Relaxed structures: AmSb

In AmSb, every Sb atom was replaced by P, As or Bi. Each began in the structure of AmSb, and the atoms and the lattice relaxed within its symmetry.

AmSb (R-3m), spin-polarized, relaxed in r2SCAN:
{"group": "R-3m", "cell": {"a": 4.506, "c": 11.119}, "sites": [["Am", "3a", 0, 0, 0], ["Sb", "3b", 0, 0, 0.5]]}

AmP (R-3m), spin-polarized, not the ground state, relaxed in PBEsol (doubtful):
{"group": "R-3m", "cell": {"a": 3.984, "c": 9.693}, "sites": [["Am", "3a", 0, 0, 0], ["P", "3b", 0, 0, 0.5]]}

AmP (R-3m), spin-polarized, not the ground state, relaxed in r2SCAN:
{"group": "R-3m", "cell": {"a": 4.089, "c": 10.049}, "sites": [["Am", "3a", 0, 0, 0], ["P", "3b", 0, 0, 0.5]]}

AmBi (R-3m), spin-polarized, relaxed in LDA:
{"group": "R-3m", "cell": {"a": 4.432, "c": 10.963}, "sites": [["Am", "3a", 0, 0, 0], ["Bi", "3b", 0, 0, 0.5]]}

AmBi (R-3m), spin-polarized, relaxed in r2SCAN:
{"group": "R-3m", "cell": {"a": 4.6, "c": 11.386}, "sites": [["Am", "3a", 0, 0, 0], ["Bi", "3b", 0, 0, 0.5]]}
